Relaxed structures: La2PbSnO6

In La2PbSnO6, every La atom was replaced by Al or Sc. Each began in the structure of La2PbSnO6, and the atoms and the lattice relaxed within its symmetry.

La2PbSnO6 (P4/mmm), unstable to distortion according to a learned potential, relaxed in r2SCAN (VASP):
{"group": "P4/mmm", "cell": {"a": 4.262, "c": 8.488}, "sites": [["La", "2h", 0.5, 0.5, 0.2468], ["O", "2e", 0, 0.5, 0.5], ["O", "2f", 0, 0.5, 0], ["O", "2g", 0, 0, 0.2674], ["Pb", "1a", 0, 0, 0], ["Sn", "1b", 0, 0, 0.5]]}

La2PbSnO6 (P4/mmm), unstable to distortion according to a learned potential, relaxed in PBEsol (VASP):
{"group": "P4/mmm", "cell": {"a": 4.244, "c": 8.443}, "sites": [["La", "2h", 0.5, 0.5, 0.248], ["O", "2e", 0, 0.5, 0.5], ["O", "2f", 0, 0.5, 0], ["O", "2g", 0, 0, 0.2654], ["Pb", "1a", 0, 0, 0], ["Sn", "1b", 0, 0, 0.5]]}

La2PbSnO6 (P4/mmm), unstable to distortion according to a learned potential, relaxed in vdW-DF-C09 (SIESTA):
{"group": "P4/mmm", "cell": {"a": 4.284, "c": 8.52}, "sites": [["La", "2h", 0.5, 0.5, 0.2485], ["O", "2e", 0, 0.5, 0.5], ["O", "2f", 0, 0.5, 0], ["O", "2g", 0, 0, 0.264], ["Pb", "1a", 0, 0, 0], ["Sn", "1b", 0, 0, 0.5]]}

Al2PbSnO6 (P4/mmm), unstable to distortion according to a learned potential, relaxed in r2SCAN (VASP):
{"group": "P4/mmm", "cell": {"a": 4.086, "c": 8.215}, "sites": [["Al", "2h", 0.5, 0.5, 0.2686], ["O", "2e", 0, 0.5, 0.5], ["O", "2f", 0, 0.5, 0], ["O", "2g", 0, 0, 0.2594], ["Pb", "1a", 0, 0, 0], ["Sn", "1b", 0, 0, 0.5]]}

Al2PbSnO6 (P4/mmm), unstable to distortion according to a learned potential, relaxed in vdW-DF-C09 (SIESTA):
{"group": "P4/mmm", "cell": {"a": 4.142, "c": 8.319}, "sites": [["Al", "2h", 0.5, 0.5, 0.2696], ["O", "2e", 0, 0.5, 0.5], ["O", "2f", 0, 0.5, 0], ["O", "2g", 0, 0, 0.26], ["Pb", "1a", 0, 0, 0], ["Sn", "1b", 0, 0, 0.5]]}

Sc2PbSnO6 (P4/mmm), unstable to distortion according to a learned potential, relaxed in r2SCAN (VASP):
{"group": "P4/mmm", "cell": {"a": 4.141, "c": 8.231}, "sites": [["O", "2e", 0, 0.5, 0.5], ["O", "2f", 0, 0.5, 0], ["O", "2g", 0, 0, 0.2664], ["Pb", "1a", 0, 0, 0], ["Sc", "2h", 0.5, 0.5, 0.3049], ["Sn", "1b", 0, 0, 0.5]]}

Sc2PbSnO6 (P4/mmm), unstable to distortion according to a learned potential, relaxed in PBEsol (VASP):
{"group": "P4/mmm", "cell": {"a": 4.123, "c": 8.25}, "sites": [["O", "2e", 0, 0.5, 0.5], ["O", "2f", 0, 0.5, 0], ["O", "2g", 0, 0, 0.264], ["Pb", "1a", 0, 0, 0], ["Sc", "2h", 0.5, 0.5, 0.2829], ["Sn", "1b", 0, 0, 0.5]]}

Sc2PbSnO6 (P4/mmm), unstable to distortion according to a learned potential, relaxed in vdW-DF-C09 (SIESTA):
{"group": "P4/mmm", "cell": {"a": 4.166, "c": 8.337}, "sites": [["O", "2e", 0, 0.5, 0.5], ["O", "2f", 0, 0.5, 0], ["O", "2g", 0, 0, 0.2635], ["Pb", "1a", 0, 0, 0], ["Sc", "2h", 0.5, 0.5, 0.2706], ["Sn", "1b", 0, 0, 0.5]]}
